Relaxed structures: TiO2

In TiO2 at 4.5 GPa, every Ti atom was replaced by C, Ge or Sn. Each began in the structure of TiO2, and the atoms and the lattice relaxed at 4.5 GPa within its symmetry.

TiO2 (P42/mnm), at 4.5 GPa, relaxed in PBEsol+U (VASP):
{"group": "P4_2/mnm", "cell": {"a": 4.586, "c": 2.986}, "sites": [["O", "4f", 0.1958, 0.8042, 0.5], ["Ti", "2a", 0, 0, 0]]}

CO2 (P42/mnm), at 4.5 GPa, relaxed in PBE (GPAW):
{"group": "P4_2/mnm", "cell": {"a": 4.943, "c": 2.144}, "sites": [["C", "2a", 0, 0, 0], ["O", "4f", 0.1425, 0.8575, 0.5]]}

CO2 (P42/mnm), at 4.5 GPa, relaxed in PBEsol+U (VASP):
{"group": "P4_2/mnm", "cell": {"a": 4.752, "c": 2.141}, "sites": [["C", "2a", 0, 0, 0], ["O", "4f", 0.1476, 0.8524, 0.5]]}

GeO2 (P42/mnm), at 4.5 GPa, relaxed in PBE (GPAW):
{"group": "P4_2/mnm", "cell": {"a": 4.449, "c": 2.902}, "sites": [["Ge", "2a", 0, 0, 0], ["O", "4f", 0.1939, 0.8061, 0.5]]}

GeO2 (P42/mnm), at 4.5 GPa, relaxed in PBEsol+U (VASP):
{"group": "P4_2/mnm", "cell": {"a": 4.391, "c": 2.878}, "sites": [["Ge", "2a", 0, 0, 0], ["O", "4f", 0.1944, 0.8056, 0.5]]}

SnO2 (P42/mnm), at 4.5 GPa, relaxed in PBE (GPAW):
{"group": "P4_2/mnm", "cell": {"a": 4.768, "c": 3.216}, "sites": [["O", "4f", 0.1939, 0.8061, 0.5], ["Sn", "2a", 0, 0, 0]]}

SnO2 (P42/mnm), at 4.5 GPa, relaxed in PBEsol+U (VASP):
{"group": "P4_2/mnm", "cell": {"a": 4.729, "c": 3.204}, "sites": [["O", "4f", 0.1941, 0.8059, 0.5], ["Sn", "2a", 0, 0, 0]]}
